Relaxed structures: V8GaC4

One point defect at a time was put into V8GaC4: V vacancy (site 1 of 4); Ga-on-V antisite (site 1 of 4); V vacancy (site 2 of 4). The perfect cell has 26 atoms. Its lattice was held, and the atoms relaxed.

A neutral V vacancy (site 1 of 4) in V8GaC4 (P-1), 26-atom cell, relaxed in r2SCAN:
25
Lattice="0 -5.724 0 6.8664 -1.431 0.0105 0.9531 1.431 7.3657" pbc="T T T"
Ga 6.826 -4.284 0.049
V 2.365 -4.295 0.517
V 2.357 -1.434 0.518
C 3.557 -5.725 1.225
C 3.562 -2.863 1.228
V 4.82 -4.287 1.862
V 4.814 -1.439 1.894
V 0.326 -4.294 2.502
V 7.157 -2.86 2.452
V 2.73 -2.841 3.09
V 2.736 -0.021 3.079
C 6.142 -4.292 3.405
C 6.133 -1.433 3.422
C 1.699 -4.293 4.019
C 1.72 -1.43 3.996
V 5.084 -5.708 4.336
V 5.072 -2.881 4.326
V 7.495 -4.242 4.897
V 0.647 -0.048 4.871
V 3.075 -4.298 5.482
C 4.217 -2.839 6.113
C 4.226 -0.018 6.116
V 5.399 -1.43 6.786
V 5.52 -4.29 6.852
Ga 0.986 -4.297 7.34

A neutral V vacancy (site 1 of 4) in V8GaC4 (P-1), 26-atom cell, relaxed in PBEsol:
25
Lattice="-0.0001 -5.7027 0.0003 6.8362 -1.4255 0.0017 0.9396 1.4254 7.3028" pbc="T T T"
Ga 6.792 -4.271 0.036
V 2.355 -4.28 0.508
V 2.349 -1.425 0.508
C 3.543 -5.703 1.21
C 3.543 -2.852 1.214
V 4.795 -4.271 1.85
V 4.79 -1.433 1.872
V 7.132 -2.853 2.433
V 0.325 -4.277 2.478
V 2.716 -0.027 3.047
V 2.715 -2.826 3.059
C 6.114 -4.275 3.372
C 6.111 -1.429 3.38
C 1.687 -4.277 3.968
C 1.716 -1.426 3.988
V 5.068 -5.694 4.295
V 5.057 -2.863 4.286
V 0.628 -2.814 4.849
V 0.643 -0.036 4.835
V 3.047 -4.28 5.429
C 4.172 -2.815 6.048
C 4.179 -0.033 6.05
V 5.37 -1.426 6.726
V 5.47 -4.273 6.779
Ga 0.964 -4.279 7.278

A neutral Ga-on-V antisite (site 1 of 4) in V8GaC4 (P-1), 26-atom cell, relaxed in r2SCAN:
26
Lattice="0 -5.724 0 6.8664 -1.431 0.0105 0.9531 1.431 7.3657" pbc="T T T"
Ga 6.808 -4.3 0.088
V 2.367 -4.285 0.527
V 2.36 -1.442 0.521
C 3.568 -5.724 1.223
C 3.577 -2.861 1.237
V 4.81 -4.293 1.866
V 4.816 -1.429 1.873
V 7.131 -2.859 2.448
V 7.179 -5.723 2.499
V 2.737 -2.867 3.084
V 2.735 0.003 3.071
C 6.125 -4.291 3.402
C 6.127 -1.431 3.407
C 1.645 -1.43 3.903
C 1.683 -4.294 3.995
V 5.079 -5.716 4.32
V 5.058 -2.87 4.312
V 7.477 -4.271 4.895
V 7.495 -1.45 4.882
V 3.05 -4.295 5.499
Ga 2.93 -1.433 5.523
C 4.307 -2.876 6.156
C 4.308 0.013 6.154
V 5.522 -4.294 6.837
V 5.5 -1.43 6.831
Ga 0.994 -4.287 7.357

A neutral Ga-on-V antisite (site 1 of 4) in V8GaC4 (P-1), 26-atom cell, relaxed in PBEsol:
26
Lattice="-0.0001 -5.7027 0.0003 6.8362 -1.4255 0.0017 0.9396 1.4254 7.3028" pbc="T T T"
Ga 6.77 -4.285 0.08
V 2.358 -4.272 0.521
V 2.351 -1.433 0.514
C 3.55 -5.703 1.208
C 3.557 -2.85 1.221
V 4.783 -4.277 1.855
V 4.787 -1.424 1.861
V 7.097 -2.849 2.418
V 7.149 -5.701 2.468
V 2.714 -2.854 3.045
V 2.711 0.001 3.032
C 6.097 -4.275 3.365
C 6.101 -1.425 3.367
C 1.632 -1.426 3.873
C 1.673 -4.277 3.956
V 5.067 -5.695 4.284
V 5.047 -2.857 4.277
V 7.443 -4.261 4.842
V 0.623 -0.014 4.829
V 3.034 -4.28 5.439
Ga 2.908 -1.428 5.476
C 4.275 -2.864 6.098
C 4.276 0.01 6.096
V 5.482 -4.278 6.778
V 5.459 -1.426 6.77
Ga 0.977 -4.272 7.29

A neutral V vacancy (site 2 of 4) in V8GaC4 (P-1), 26-atom cell, relaxed in r2SCAN:
25
Lattice="0 -5.724 0 6.8664 -1.431 0.0105 0.9531 1.431 7.3657" pbc="T T T"
Ga 0.074 -5.667 0.046
Ga 0.06 -2.92 0.041
V 2.433 -4.258 0.538
V 2.407 -1.456 0.541
C 3.621 -5.726 1.201
C 3.6 -2.85 1.271
V 4.832 -4.253 1.815
V 4.848 -1.459 1.823
V 7.175 -5.746 2.502
V 7.155 -2.842 2.495
V 2.738 -2.858 3.121
V 2.761 -0.004 3.06
C 6.125 -4.297 3.388
C 6.094 -1.432 3.475
C 1.657 -4.306 3.955
C 1.681 -1.417 3.99
V 5.007 -5.707 4.286
V 5.009 -2.887 4.286
V 7.462 -4.289 4.913
V 0.657 -0.003 4.891
V 2.923 -4.296 5.525
V 3.019 -1.432 5.57
C 4.235 -2.885 6.115
C 4.233 0.016 6.114
V 5.436 -4.299 6.748

A neutral V vacancy (site 2 of 4) in V8GaC4 (P-1), 26-atom cell, relaxed in PBEsol:
25
Lattice="-0.0001 -5.7027 0.0003 6.8362 -1.4255 0.0017 0.9396 1.4254 7.3028" pbc="T T T"
Ga 0.068 -5.652 0.039
Ga 0.053 -2.901 0.038
V 2.41 -4.247 0.529
V 2.386 -1.449 0.528
C 3.59 -5.705 1.192
C 3.589 -2.841 1.229
V 4.8 -4.239 1.804
V 4.812 -1.454 1.81
V 7.141 -5.722 2.473
V 7.126 -2.834 2.474
V 2.734 -0.004 3.029
V 2.715 -2.848 3.08
C 6.094 -4.281 3.354
C 6.066 -1.425 3.423
C 1.646 -4.288 3.929
C 1.667 -1.414 3.957
V 4.987 -5.687 4.249
V 4.992 -2.872 4.251
V 7.428 -4.275 4.859
V 0.636 -0.001 4.857
V 2.918 -4.28 5.469
V 2.995 -1.428 5.51
C 4.23 -2.858 6.068
C 4.227 0 6.066
V 5.404 -4.282 6.694
